Relaxed structures: MnCoNi6

One point defect at a time was put into MnCoNi6: Co vacancy; Ni-on-Co antisite; Ni vacancy (next to 4 Mn and 8 Ni). The perfect cell has 32 atoms. Its lattice was held, and the atoms relaxed.

A neutral Co vacancy in MnCoNi6 (P4/mmm), 32-atom cell, spin-polarized, relaxed in PBE:
{"group": "I4/mmm", "cell": {"a": 7.09, "c": 14.229}, "sites": [["Co", "2b", 0, 0, 0.5], ["Co", "4c", 0, 0.5, 0], ["Mn", "4d", 0, 0.5, 0.25], ["Mn", "4e", 0, 0, 0.2491], ["Ni", "8f", 0.25, 0.25, 0.25], ["Ni", "8h", 0.2492, 0.2492, 0], ["Ni", "16n", 0, 0.2486, 0.1211], ["Ni", "16n", 0, 0.25, 0.378]]}

A neutral Ni-on-Co antisite in MnCoNi6 (P4/mmm), 32-atom cell, spin-polarized, relaxed in PBE:
{"group": "I4/mmm", "cell": {"a": 7.09, "c": 14.229}, "sites": [["Co", "2b", 0, 0, 0.5], ["Co", "4c", 0, 0.5, 0], ["Mn", "4d", 0, 0.5, 0.25], ["Mn", "4e", 0, 0, 0.2498], ["Ni", "2a", 0, 0, 0], ["Ni", "8f", 0.25, 0.25, 0.25], ["Ni", "8h", 0.2495, 0.2495, 0.5], ["Ni", "16n", 0, 0.2498, 0.378], ["Ni", "16n", 0, 0.2509, 0.1225]]}

A neutral Ni vacancy (next to 4 Mn and 8 Ni) in MnCoNi6 (P4/mmm), 32-atom cell, spin-polarized, relaxed in PBE:
{"group": "I4/mmm", "cell": {"a": 7.09, "c": 14.229}, "sites": [["Co", "8f", 0.25, 0.25, 0.25], ["Mn", "8h", 0.2398, 0.2398, 0.5], ["Ni", "2a", 0, 0, 0], ["Ni", "4c", 0, 0.5, 0], ["Ni", "4d", 0, 0.5, 0.25], ["Ni", "4e", 0, 0, 0.2496], ["Ni", "16n", 0, 0.2498, 0.3702], ["Ni", "16n", 0, 0.2504, 0.1267]]}
